Hexagonal FeGa2Si from first principles

This crystal was built from MnAl2Si (P63/mmc) by replacing Mn by Fe, then replacing Al by Ga.

How was it computed?
Structure relaxed by PBEsol in our DFT code. Relaxed separately: the hybrid HSE06 (our DFT code), the machine-learned potential PET-OMat-S and r2SCAN (our DFT code).

Computing times, on virtual CPUs of a shared AMD EPYC server
Method | k-points | One run
PBEsol (our DFT code) | 11×11×5 | 16 s on 1 CPU
r2SCAN (our DFT code) | 11×11×5 | 22 s on 1 CPU
r2SCAN-L (VASP) | 11×11×5 | not given
HSE06 (our DFT code) | 9×9×4 | 42 s on 4 CPUs
PET-OMat-S | n/a | under 1 s on 1 CPU
One run is the wall time to compute the 8-atom cell from scratch, at fixed geometry with those k-points, plus any analysis of its bands, orbitals and charges, which differs between methods.

The properties listed below are for a state with no moment on Fe. HSE06 tends to make a metal's bands too wide and its moments too large, so a GGA is often nearer to measurement. The density of states is a broadened average over interpolated bands, and can be 20% or more from the value at the Fermi level itself.

Where are the atoms?
The crystal is hexagonal (P63/mmc). Its primitive cell in POSCAR format:
FeGa2Si
1.0
3.9805 0 0
-1.9902 3.4472 0
0 0 7.8296
Ga Si Fe
4 2 2
Direct
0.3333 0.6667 0.5774
0.6667 0.3333 0.4226
0.6667 0.3333 0.0774
0.3333 0.6667 0.9226
0 0 0.25
0 0 0.75
0.3333 0.6667 0.25
0.6667 0.3333 0.75

What does the calculation predict?
Formation energy (eV/atom): PBEsol gives −0.172, HSE06 gives 0.246, PET-OMat-S gives −0.098, r2SCAN gives 0.055
Volume per atom (Å³): PBEsol gives 13.43, HSE06 gives 13.29, PET-OMat-S gives 13.88, r2SCAN gives 13.45
Density of states at E_F (states/eV per atom): PBEsol gives 0.40, HSE06 gives 0.29, r2SCAN gives 0.36
Highest phonon at Γ (cm⁻¹): PBEsol gives 375, HSE06 gives 378, PET-OMat-S gives 365, r2SCAN gives 380

It has no band gap in PBEsol. It has none in HSE06 either.

What is known of its stability?
At 0 K, PBEsol finds it unstable against strain, though PBEsol in the program VASP finds no imaginary vibration at the zone centre.